Relaxed structures: Hf3Zr

Hydrostatic pressure was applied to Hf3Zr. The atoms and the lattice relaxed at each pressure.

Hf3Zr (Pmm2), at 0.5 GPa, relaxed in PBEsol (Quantum ESPRESSO):
{"group": "Pmm2", "cell": {"a": 3.167, "b": 5.016, "c": 5.473}, "sites": [["Hf", "1a", 0, 0, 0.8334], ["Hf", "1b", 0, 0.5, 0.168], ["Hf", "1c", 0.5, 0, 0.3313], ["Zr", "1d", 0.5, 0.5, 0.6674]]}

Hf3Zr (Pmm2), at 1 GPa, relaxed in PBEsol (Quantum ESPRESSO):
{"group": "Pmm2", "cell": {"a": 3.162, "b": 5.009, "c": 5.465}, "sites": [["Hf", "1a", 0, 0, 0.8334], ["Hf", "1b", 0, 0.5, 0.168], ["Hf", "1c", 0.5, 0, 0.3313], ["Zr", "1d", 0.5, 0.5, 0.6674]]}

Hf3Zr (Pmm2), at 2 GPa, relaxed in PBEsol (Quantum ESPRESSO):
{"group": "Pmm2", "cell": {"a": 3.153, "b": 4.996, "c": 5.448}, "sites": [["Hf", "1a", 0, 0, 0.8333], ["Hf", "1b", 0, 0.5, 0.168], ["Hf", "1c", 0.5, 0, 0.3312], ["Zr", "1d", 0.5, 0.5, 0.6674]]}
